Relaxed structures: Ag5In

In Ag5In, every Ag atom was replaced by Cu or Pd. Each began in the structure of Ag5In, and the atoms and the lattice relaxed within its symmetry.

Ag5In (P-62m), relaxed in optB88-vdW (VASP):
{"group": "P-62m", "cell": {"a": 5.124, "c": 4.84}, "sites": [["Ag", "2c", "1/3", "2/3", 0], ["Ag", "3g", 0, 0.6629, 0.5], ["In", "1a", 0, 0, 0]]}

Ag5In (P-62m), relaxed in vdW-DF3-opt1 (Quantum ESPRESSO):
{"group": "P-62m", "cell": {"a": 5.051, "c": 4.78}, "sites": [["Ag", "2c", "1/3", "2/3", 0], ["Ag", "3g", 0, 0.6639, 0.5], ["In", "1a", 0, 0, 0]]}

Ag5In (P-62m), relaxed in r2SCAN+rVV10 (our DFT code):
{"group": "P-62m", "cell": {"a": 5.048, "c": 4.781}, "sites": [["Ag", "2c", "1/3", "2/3", 0], ["Ag", "3g", 0, 0.6644, 0.5], ["In", "1a", 0, 0, 0]]}

Ag5In (P-62m), relaxed in HISS (our DFT code):
{"group": "P-62m", "cell": {"a": 5.104, "c": 4.858}, "sites": [["Ag", "2c", "1/3", "2/3", 0], ["Ag", "3g", 0, 0.6665, 0.5], ["In", "1a", 0, 0, 0]]}

Ag5In (P-62m), relaxed in AM05 (SIESTA):
{"group": "P-62m", "cell": {"a": 5.028, "c": 4.747}, "sites": [["Ag", "2c", "1/3", "2/3", 0], ["Ag", "3g", 0, 0.6614, 0.5], ["In", "1a", 0, 0, 0]]}

Cu5In (P-62m), relaxed in optB88-vdW (VASP):
{"group": "P-62m", "cell": {"a": 4.672, "c": 4.317}, "sites": [["Cu", "2c", "1/3", "2/3", 0], ["Cu", "3g", 0, 0.6347, 0.5], ["In", "1a", 0, 0, 0]]}

Cu5In (P-62m), relaxed in vdW-DF3-opt1 (Quantum ESPRESSO):
{"group": "P-62m", "cell": {"a": 4.581, "c": 4.242}, "sites": [["Cu", "2c", "1/3", "2/3", 0], ["Cu", "3g", 0, 0.6383, 0.5], ["In", "1a", 0, 0, 0]]}

Cu5In (P-62m), relaxed in r2SCAN+rVV10 (our DFT code):
{"group": "P-62m", "cell": {"a": 4.58, "c": 4.242}, "sites": [["Cu", "2c", "1/3", "2/3", 0], ["Cu", "3g", 0, 0.6387, 0.5], ["In", "1a", 0, 0, 0]]}

Cu5In (P-62m), relaxed in AM05 (SIESTA):
{"group": "P-62m", "cell": {"a": 4.59, "c": 4.22}, "sites": [["Cu", "2c", "1/3", "2/3", 0], ["Cu", "3g", 0, 0.6345, 0.5], ["In", "1a", 0, 0, 0]]}

Pd5In (P-62m), relaxed in PBEsol (our DFT code):
{"group": "P-62m", "cell": {"a": 4.807, "c": 4.579}, "sites": [["In", "1a", 0, 0, 0], ["Pd", "2c", "1/3", "2/3", 0], ["Pd", "3g", 0, 0.6609, 0.5]]}

Pd5In (P-62m), relaxed in optB88-vdW (VASP):
{"group": "P-62m", "cell": {"a": 4.881, "c": 4.653}, "sites": [["In", "1a", 0, 0, 0], ["Pd", "2c", "1/3", "2/3", 0], ["Pd", "3g", 0, 0.6615, 0.5]]}

Pd5In (P-62m), relaxed in vdW-DF3-opt1 (Quantum ESPRESSO):
{"group": "P-62m", "cell": {"a": 4.827, "c": 4.603}, "sites": [["In", "1a", 0, 0, 0], ["Pd", "2c", "1/3", "2/3", 0], ["Pd", "3g", 0, 0.6618, 0.5]]}

Pd5In (P-62m), relaxed in r2SCAN+rVV10 (our DFT code):
{"group": "P-62m", "cell": {"a": 4.819, "c": 4.592}, "sites": [["In", "1a", 0, 0, 0], ["Pd", "2c", "1/3", "2/3", 0], ["Pd", "3g", 0, 0.6623, 0.5]]}

Pd5In (P-62m), relaxed in HISS (our DFT code):
{"group": "P-62m", "cell": {"a": 4.854, "c": 4.589}, "sites": [["In", "1a", 0, 0, 0], ["Pd", "2c", "1/3", "2/3", 0], ["Pd", "3g", 0, 0.6651, 0.5]]}

Pd5In (P-62m), relaxed in HSE06 (our DFT code):
{"group": "P-62m", "cell": {"a": 4.857, "c": 4.6}, "sites": [["In", "1a", 0, 0, 0], ["Pd", "2c", "1/3", "2/3", 0], ["Pd", "3g", 0, 0.6638, 0.5]]}

Pd5In (P-62m), relaxed in AM05 (SIESTA):
{"group": "P-62m", "cell": {"a": 4.81, "c": 4.578}, "sites": [["In", "1a", 0, 0, 0], ["Pd", "2c", "1/3", "2/3", 0], ["Pd", "3g", 0, 0.6594, 0.5]]}

Pd5In (P-62m), held on the lattice of Ag5In, relaxed in r2SCAN (our DFT code):
{"group": "P-62m", "cell": {"a": 5.081, "c": 4.815}, "sites": [["In", "1a", 0, 0, 0], ["Pd", "2c", "1/3", "2/3", 0], ["Pd", "3g", 0, 0.6617, 0.5]]}

Pd5In (P-62m), held on the lattice of Ag5In, relaxed in PBEsol (our DFT code):
{"group": "P-62m", "cell": {"a": 5.025, "c": 4.755}, "sites": [["In", "1a", 0, 0, 0], ["Pd", "2c", "1/3", "2/3", 0], ["Pd", "3g", 0, 0.6587, 0.5]]}

Pd5In (P-62m), held on the lattice of Ag5In, relaxed in optB88-vdW (VASP):
{"group": "P-62m", "cell": {"a": 5.124, "c": 4.84}, "sites": [["In", "1a", 0, 0, 0], ["Pd", "2c", "1/3", "2/3", 0], ["Pd", "3g", 0, 0.6599, 0.5]]}

Pd5In (P-62m), held on the lattice of Ag5In, relaxed in vdW-DF3-opt1 (Quantum ESPRESSO):
{"group": "P-62m", "cell": {"a": 5.051, "c": 4.78}, "sites": [["In", "1a", 0, 0, 0], ["Pd", "2c", "1/3", "2/3", 0], ["Pd", "3g", 0, 0.6601, 0.5]]}

Pd5In (P-62m), held on the lattice of Ag5In, relaxed in r2SCAN+rVV10 (our DFT code):
{"group": "P-62m", "cell": {"a": 5.048, "c": 4.781}, "sites": [["In", "1a", 0, 0, 0], ["Pd", "2c", "1/3", "2/3", 0], ["Pd", "3g", 0, 0.6618, 0.5]]}

Pd5In (P-62m), held on the lattice of Ag5In, relaxed in HISS (our DFT code):
{"group": "P-62m", "cell": {"a": 5.104, "c": 4.858}, "sites": [["In", "1a", 0, 0, 0], ["Pd", "2c", "1/3", "2/3", 0], ["Pd", "3g", 0, 0.6681, 0.5]]}

Pd5In (P-62m), held on the lattice of Ag5In, relaxed in HSE06 (our DFT code):
{"group": "P-62m", "cell": {"a": 5.11, "c": 4.859}, "sites": [["In", "1a", 0, 0, 0], ["Pd", "2c", "1/3", "2/3", 0], ["Pd", "3g", 0, 0.6656, 0.5]]}

Pd5In (P-62m), held on the lattice of Ag5In, relaxed in AM05 (SIESTA):
{"group": "P-62m", "cell": {"a": 5.028, "c": 4.747}, "sites": [["In", "1a", 0, 0, 0], ["Pd", "2c", "1/3", "2/3", 0], ["Pd", "3g", 0, 0.6574, 0.5]]}
